Relaxed structures: Rh5Zn4Si

Films of Rh5Zn4Si with (101) faces were cut to different thicknesses. Each has the bulk's composition, and bare surfaces. Indices refer to the conventional cell of the ordered crystal (P4/mmm). The in-plane lattice was held at the bulk's, and all atoms relaxed.

Rh5Zn4Si (P4/mmm), relaxed in r2SCAN+D3(BJ):
{"group": "P4/mmm", "cell": {"a": 2.939, "c": 14.944}, "sites": [["Rh", "1a", 0, 0, 0], ["Rh", "2g", 0, 0, 0.2013], ["Rh", "2g", 0, 0, 0.4084], ["Si", "1d", 0.5, 0.5, 0.5], ["Zn", "2h", 0.5, 0.5, 0.1004], ["Zn", "2h", 0.5, 0.5, 0.2983]]}

The (101) surface of Rh5Zn4Si (P4/mmm), 5.8 Å film, relaxed in r2SCAN:
20
Lattice="15.3251 0 0 0 2.9532 0 0 0 18.2473" pbc="T T F"
Zn 0.822 1.477 6.347
Zn 4.071 1.477 6.837
Rh 8.969 0 6.988
Rh 11.806 0 7.521
Rh 14.469 0 7.515
Rh 2.302 0 7.782
Si 7.474 1.477 7.914
Rh 5.63 0 8.331
Zn 10.122 1.477 8.725
Zn 0.542 1.477 9.096
Zn 13.074 1.477 9.151
Zn 3.494 1.477 9.522
Rh 7.986 0 9.917
Si 6.142 1.477 10.333
Rh 11.314 0 10.465
Rh 1.809 0 10.726
Rh 14.472 0 10.732
Rh 4.647 0 11.259
Zn 9.544 1.477 11.41
Zn 12.793 1.477 11.901

The (101) surface of Rh5Zn4Si (P4/mmm), 5.8 Å film, relaxed in PBEsol:
20
Lattice="15.2652 0 0 0 2.9433 0 0 0 18.2473" pbc="T T F"
Zn 0.797 1.472 6.331
Zn 4.059 1.472 6.84
Rh 8.979 0 7.003
Rh 11.758 0 7.55
Rh 14.385 0 7.5
Rh 2.273 0 7.77
Si 7.453 1.472 7.9
Rh 5.608 0 8.334
Zn 10.076 1.472 8.762
Zn 0.523 1.472 9.076
Zn 13.04 1.472 9.171
Zn 3.487 1.472 9.485
Rh 7.955 0 9.913
Si 6.109 1.472 10.347
Rh 11.29 0 10.478
Rh 1.805 0 10.697
Rh 14.443 0 10.748
Rh 4.584 0 11.244
Zn 9.504 1.472 11.408
Zn 12.765 1.472 11.916

The (101) surface of Rh5Zn4Si (P4/mmm), 5.8 Å film, relaxed in r2SCAN+D3(BJ):
20
Lattice="15.2295 0 0 0 2.9388 0 0 0 18.2473" pbc="T T F"
Zn 0.822 1.469 6.331
Zn 4.053 1.469 6.823
Rh 8.927 0 6.969
Rh 11.733 0 7.515
Rh 14.376 0 7.501
Rh 2.29 0 7.779
Si 7.434 1.469 7.909
Rh 5.59 0 8.33
Zn 10.054 1.469 8.73
Zn 0.534 1.469 9.092
Zn 12.997 1.469 9.155
Zn 3.477 1.469 9.517
Rh 7.941 0 9.917
Si 6.097 1.469 10.339
Rh 11.241 0 10.469
Rh 1.798 0 10.732
Rh 14.384 0 10.746
Rh 4.604 0 11.278
Zn 9.478 1.469 11.424
Zn 12.709 1.469 11.916

The (101) surface of Rh5Zn4Si (P4/mmm), 8.7 Å film, relaxed in r2SCAN:
30
Lattice="15.3251 0 0 0 2.9532 0 0 0 21.1353" pbc="T T F"
Zn 0.989 1.477 6.558
Rh 8.681 0 6.795
Zn 4.107 1.477 7.076
Rh 11.842 0 7.234
Rh 14.567 0 7.616
Si 7.221 1.477 7.78
Rh 2.371 0 8.066
Zn 10.102 1.477 8.326
Rh 5.53 0 8.674
Zn 12.936 1.477 8.926
Zn 0.575 1.477 9.289
Rh 8.162 0 9.592
Zn 3.54 1.477 9.816
Rh 11.195 0 10.113
Rh 14.186 0 10.568
Si 6.523 1.477 10.568
Rh 1.851 0 11.023
Zn 9.507 1.477 11.319
Rh 4.884 0 11.543
Zn 12.471 1.477 11.846
Zn 0.11 1.477 12.209
Rh 7.516 0 12.461
Zn 2.944 1.477 12.81
Rh 10.675 0 13.07
Si 5.825 1.477 13.355
Rh 13.805 0 13.519
Rh 1.204 0 13.901
Zn 8.939 1.477 14.06
Rh 4.365 0 14.34
Zn 12.057 1.477 14.578

The (101) surface of Rh5Zn4Si (P4/mmm), 8.7 Å film, relaxed in PBEsol:
30
Lattice="15.2652 0 0 0 2.9433 0 0 0 21.1353" pbc="T T F"
Zn 0.958 1.472 6.561
Rh 8.719 0 6.825
Zn 4.097 1.472 7.077
Rh 11.781 0 7.252
Rh 14.465 0 7.606
Si 7.219 1.472 7.766
Rh 2.354 0 8.063
Zn 10.075 1.472 8.389
Rh 5.523 0 8.669
Zn 12.868 1.472 8.946
Zn 0.55 1.472 9.262
Rh 8.141 0 9.607
Zn 3.542 1.472 9.793
Rh 11.158 0 10.166
Rh 14.13 0 10.568
Si 6.498 1.472 10.568
Rh 1.837 0 10.97
Zn 9.453 1.472 11.342
Rh 4.854 0 11.528
Zn 12.446 1.472 11.873
Zn 0.128 1.472 12.189
Rh 7.472 0 12.467
Zn 2.921 1.472 12.746
Rh 10.642 0 13.073
Si 5.776 1.472 13.369
Rh 13.795 0 13.529
Rh 1.214 0 13.884
Zn 8.898 1.472 14.059
Rh 4.276 0 14.31
Zn 12.037 1.472 14.575

The (101) surface of Rh5Zn4Si (P4/mmm), 8.7 Å film, relaxed in r2SCAN+D3(BJ):
30
Lattice="15.2295 0 0 0 2.9388 0 0 0 21.1353" pbc="T T F"
Zn 0.992 1.469 6.547
Rh 8.643 0 6.793
Zn 4.092 1.469 7.068
Rh 11.77 0 7.227
Rh 14.476 0 7.61
Si 7.179 1.469 7.778
Rh 2.361 0 8.068
Zn 10.044 1.469 8.339
Rh 5.492 0 8.683
Zn 12.855 1.469 8.926
Zn 0.569 1.469 9.284
Rh 8.12 0 9.591
Zn 3.52 1.469 9.815
Rh 11.13 0 10.121
Rh 14.097 0 10.568
Si 6.482 1.469 10.568
Rh 1.835 0 11.014
Zn 9.445 1.469 11.32
Rh 4.844 0 11.545
Zn 12.395 1.469 11.851
Zn 0.109 1.469 12.209
Rh 7.473 0 12.452
Zn 2.921 1.469 12.797
Rh 10.604 0 13.068
Si 5.786 1.469 13.357
Rh 13.718 0 13.526
Rh 1.195 0 13.908
Zn 8.873 1.469 14.067
Rh 4.322 0 14.342
Zn 11.973 1.469 14.588

The (101) surface of Rh5Zn4Si (P4/mmm), 11.6 Å film, relaxed in r2SCAN:
40
Lattice="15.3251 0 0 0 2.9532 0 0 0 24.0234" pbc="T T F"
Zn 1.038 1.477 6.58
Rh 8.574 0 6.751
Zn 4.102 1.477 7.116
Rh 11.905 0 7.205
Rh 14.602 0 7.603
Si 7.146 1.477 7.782
Rh 2.388 0 8.116
Zn 10.087 1.477 8.187
Rh 5.481 0 8.756
Zn 12.975 1.477 8.925
Zn 0.569 1.477 9.304
Rh 8.154 0 9.537
Zn 3.524 1.477 9.91
Rh 11.154 0 9.988
Rh 14.204 0 10.6
Si 6.526 1.477 10.578
Rh 1.798 0 11.063
Zn 9.513 1.477 11.254
Rh 4.902 0 11.662
Zn 12.394 1.477 11.709
Zn 0.083 1.477 12.314
Rh 7.574 0 12.361
Zn 2.963 1.477 12.769
Rh 10.678 0 12.96
Rh 13.598 0 13.424
Si 5.951 1.477 13.446
Rh 1.323 0 14.036
Zn 8.953 1.477 14.114
Rh 4.323 0 14.486
Zn 11.908 1.477 14.72
Zn 14.827 1.477 15.099
Rh 6.995 0 15.268
Zn 2.39 1.477 15.837
Rh 10.088 0 15.907
Si 5.33 1.477 16.241
Rh 13.199 0 16.421
Rh 0.571 0 16.819
Zn 8.375 1.477 16.907
Rh 3.902 0 17.272
Zn 11.438 1.477 17.444

The (101) surface of Rh5Zn4Si (P4/mmm), 11.6 Å film, relaxed in PBEsol:
40
Lattice="15.2652 0 0 0 2.9433 0 0 0 24.0234" pbc="T T F"
Zn 1.025 1.472 6.599
Rh 8.574 0 6.763
Zn 4.084 1.472 7.126
Rh 11.86 0 7.225
Rh 14.528 0 7.619
Si 7.12 1.472 7.77
Rh 2.374 0 8.14
Zn 10.047 1.472 8.211
Rh 5.457 0 8.763
Zn 12.919 1.472 8.948
Zn 0.562 1.472 9.312
Rh 8.127 0 9.541
Zn 3.518 1.472 9.916
Rh 11.103 0 10.003
Rh 14.15 0 10.609
Si 6.501 1.472 10.577
Rh 1.792 0 11.062
Zn 9.466 1.472 11.26
Rh 4.88 0 11.662
Zn 12.342 1.472 11.71
Zn 0.085 1.472 12.313
Rh 7.548 0 12.362
Zn 2.961 1.472 12.763
Rh 10.636 0 12.961
Rh 13.543 0 13.415
Si 5.926 1.472 13.446
Rh 1.325 0 14.02
Zn 8.91 1.472 14.107
Rh 4.301 0 14.483
Zn 11.866 1.472 14.711
Zn 14.774 1.472 15.076
Rh 6.97 0 15.26
Zn 2.381 1.472 15.812
Rh 10.053 0 15.883
Si 5.308 1.472 16.253
Rh 13.165 0 16.405
Rh 0.568 0 16.799
Zn 8.344 1.472 16.898
Rh 3.854 0 17.26
Zn 11.403 1.472 17.425

The (101) surface of Rh5Zn4Si (P4/mmm), 11.6 Å film, relaxed in r2SCAN+D3(BJ):
40
Lattice="15.2295 0 0 0 2.9388 0 0 0 24.0234" pbc="T T F"
Zn 1.044 1.469 6.579
Rh 8.535 0 6.754
Zn 4.088 1.469 7.116
Rh 11.827 0 7.205
Rh 14.514 0 7.603
Si 7.103 1.469 7.787
Rh 2.38 0 8.128
Zn 10.025 1.469 8.208
Rh 5.444 0 8.772
Zn 12.895 1.469 8.928
Zn 0.566 1.469 9.307
Rh 8.113 0 9.541
Zn 3.506 1.469 9.918
Rh 11.09 0 9.999
Rh 14.114 0 10.601
Si 6.487 1.469 10.582
Rh 1.785 0 11.064
Zn 9.454 1.469 11.258
Rh 4.866 0 11.667
Zn 12.319 1.469 11.713
Zn 0.08 1.469 12.31
Rh 7.533 0 12.356
Zn 2.944 1.469 12.765
Rh 10.613 0 12.96
Rh 13.514 0 13.422
Si 5.912 1.469 13.441
Rh 1.309 0 14.025
Zn 8.893 1.469 14.105
Rh 4.286 0 14.483
Zn 11.832 1.469 14.716
Zn 14.733 1.469 15.096
Rh 6.954 0 15.252
Zn 2.374 1.469 15.816
Rh 10.018 0 15.895
Si 5.295 1.469 16.237
Rh 13.114 0 16.42
Rh 0.572 0 16.818
Zn 8.31 1.469 16.908
Rh 3.864 0 17.269
Zn 11.354 1.469 17.444
